Relaxed structures: In3Ga2Sb5

Shear strain was applied to In3Ga2Sb5 between [110] and [001]. The strain is the decrease of the right angle between them, in hundredths of a radian. Indices refer to the conventional cell of the ordered crystal (I-4m2). On the cubic axes of the simpler crystal in which Ga and In aren't told apart, [001] is of the type <100> and [110] is of the type <100>. Only the atoms relaxed in the strained cells.

In3Ga2Sb5 (I-4m2), relaxed in PBEsol (VASP):
{"group": "I-4m2", "cell": {"a": 4.499, "c": 31.785}, "sites": [["Ga", "4e", 0, 0, 0.0988], ["In", "2b", 0, 0, 0.5], ["In", "4e", 0, 0, 0.3025], ["Sb", "2c", 0, 0.5, 0.25], ["Sb", "4f", 0, 0.5, 0.0527], ["Sb", "4f", 0, 0.5, 0.6448]]}

In3Ga2Sb5 (I-4m2), relaxed in MS1 (VASP):
{"group": "I-4m2", "cell": {"a": 4.519, "c": 31.923}, "sites": [["Ga", "4e", 0, 0, 0.0987], ["In", "2b", 0, 0, 0.5], ["In", "4e", 0, 0, 0.3024], ["Sb", "2c", 0, 0.5, 0.25], ["Sb", "4f", 0, 0.5, 0.0526], ["Sb", "4f", 0, 0.5, 0.6449]]}

In3Ga2Sb5 (I-4m2), +1.5% shear strain between [110] and [001], relaxed in r2SCAN (VASP):
{"group": "C2", "cell": {"a": 6.388, "b": 6.388, "c": 16.272, "beta": 100.46}, "sites": [["Ga", "4c", 0.0991, 0.9994, 0.1973], ["In", "2a", 0, 0.498, 0], ["In", "4c", 0.1967, 0.4987, 0.395], ["Sb", "2b", 0, 0.7521, 0.5], ["Sb", "4c", 0.1056, 0.2508, 0.7106], ["Sb", "4c", 0.1968, 0.7511, 0.8946]]}

In3Ga2Sb5 (I-4m2), +1.5% shear strain between [110] and [001], relaxed in PBEsol (VASP):
{"group": "C2", "cell": {"a": 6.362, "b": 6.362, "c": 16.161, "beta": 100.49}, "sites": [["Ga", "4c", 0.0985, 0.9995, 0.1975], ["In", "2a", 0, 0.4979, 0], ["In", "4c", 0.1965, 0.4985, 0.395], ["Sb", "2b", 0, 0.7522, 0.5], ["Sb", "4c", 0.1061, 0.251, 0.7105], ["Sb", "4c", 0.1969, 0.751, 0.8945]]}

In3Ga2Sb5 (I-4m2), +3% shear strain between [110] and [001], relaxed in r2SCAN (VASP):
{"group": "C2", "cell": {"a": 6.388, "b": 6.388, "c": 16.226, "beta": 99.63}, "sites": [["Ga", "4c", 0.0985, 0.9995, 0.1975], ["In", "2a", 0, 0.496, 0], ["In", "4c", 0.1954, 0.4967, 0.395], ["Sb", "2b", 0, 0.7539, 0.5], ["Sb", "4c", 0.1071, 0.2518, 0.7105], ["Sb", "4c", 0.1964, 0.7521, 0.8946]]}

In3Ga2Sb5 (I-4m2), +3% shear strain between [110] and [001], relaxed in PBEsol (VASP):
{"group": "C2", "cell": {"a": 6.363, "b": 6.362, "c": 16.116, "beta": 99.66}, "sites": [["Ga", "4c", 0.098, 0.9993, 0.1974], ["In", "2a", 0, 0.4958, 0], ["In", "4c", 0.1953, 0.4967, 0.395], ["Sb", "2b", 0, 0.7541, 0.5], ["Sb", "4c", 0.1073, 0.252, 0.7105], ["Sb", "4c", 0.1966, 0.752, 0.8946]]}

In3Ga2Sb5 (I-4m2), +4.5% shear strain between [110] and [001], relaxed in r2SCAN (VASP):
{"group": "C2", "cell": {"a": 6.389, "b": 6.388, "c": 16.181, "beta": 98.8}, "sites": [["Ga", "4c", 0.0983, 0.9992, 0.1975], ["In", "2a", 0, 0.4938, 0], ["In", "4c", 0.1944, 0.4952, 0.3951], ["Sb", "2b", 0, 0.7558, 0.5], ["Sb", "4c", 0.1081, 0.2527, 0.7105], ["Sb", "4c", 0.1959, 0.7531, 0.8946]]}

In3Ga2Sb5 (I-4m2), +4.5% shear strain between [110] and [001], relaxed in PBEsol (VASP):
{"group": "C2", "cell": {"a": 6.364, "b": 6.362, "c": 16.071, "beta": 98.83}, "sites": [["Ga", "4c", 0.0979, 0.9995, 0.1974], ["In", "2a", 0, 0.4932, 0], ["In", "4c", 0.1941, 0.4947, 0.3951], ["Sb", "2b", 0, 0.7559, 0.5], ["Sb", "4c", 0.1087, 0.253, 0.7105], ["Sb", "4c", 0.1957, 0.7532, 0.8946]]}
